Relaxed structures: CaGa2

In CaGa2, every Ca atom was replaced by Sr or Y. Each began in the structure of CaGa2, and the atoms and the lattice relaxed within its symmetry.

CaGa2 (P63/mmc), relaxed in BEEF-vdW (VASP):
{"group": "P6_3/mmc", "cell": {"a": 4.533, "c": 7.424}, "sites": [["Ca", "2b", 0, 0, 0.25], ["Ga", "4f", "1/3", "2/3", 0.0433]]}

CaGa2 (P63/mmc), relaxed in HSE06 (our DFT code):
{"group": "P6_3/mmc", "cell": {"a": 4.479, "c": 7.346}, "sites": [["Ca", "2b", 0, 0, 0.25], ["Ga", "4f", "1/3", "2/3", 0.0443]]}

CaGa2 (P63/mmc), relaxed in BLYP (SIESTA):
{"group": "P6_3/mmc", "cell": {"a": 4.567, "c": 7.647}, "sites": [["Ca", "2b", 0, 0, 0.25], ["Ga", "4f", "1/3", "2/3", 0.0454]]}

SrGa2 (P63/mmc), relaxed in PBEsol (our DFT code):
{"group": "P6_3/mmc", "cell": {"a": 4.552, "c": 7.802}, "sites": [["Ga", "4f", "1/3", "2/3", 0.0357], ["Sr", "2b", 0, 0, 0.25]]}

SrGa2 (P63/mmc), relaxed in HSE06 (our DFT code):
{"group": "P6_3/mmc", "cell": {"a": 4.602, "c": 7.959}, "sites": [["Ga", "4f", "1/3", "2/3", 0.0361], ["Sr", "2b", 0, 0, 0.25]]}

YGa2 (P6/mmm), relaxed in BLYP (SIESTA):
{"group": "P6/mmm", "cell": {"a": 4.27, "c": 4.227}, "sites": [["Ga", "2c", "1/3", "2/3", 0], ["Y", "1b", 0, 0, 0.5]]}

YGa2 (P63/mmc), held on the lattice of CaGa2, relaxed in PBEsol (our DFT code):
{"group": "P6_3/mmc", "cell": {"a": 4.43, "c": 7.206}, "sites": [["Ga", "4f", "1/3", "2/3", 0.5003], ["Y", "2b", 0, 0, 0.25]]}

YGa2 (P63/mmc), held on the lattice of CaGa2, relaxed in r2SCAN (our DFT code):
{"group": "P6_3/mmc", "cell": {"a": 4.444, "c": 7.364}, "sites": [["Ga", "4f", "1/3", "2/3", 0.0008], ["Y", "2b", 0, 0, 0.25]]}

YGa2 (P63/mmc), held on the lattice of CaGa2, relaxed in HSE06 (our DFT code):
{"group": "P6_3/mmc", "cell": {"a": 4.479, "c": 7.345}, "sites": [["Ga", "4f", "1/3", "2/3", 0.0005], ["Y", "2b", 0, 0, 0.25]]}

YGa2 (P63/mmc), held on the lattice of CaGa2, relaxed in BLYP (SIESTA):
{"group": "P6_3/mmc", "cell": {"a": 4.567, "c": 7.646}, "sites": [["Ga", "4f", "1/3", "2/3", 0.5001], ["Y", "2b", 0, 0, 0.25]]}
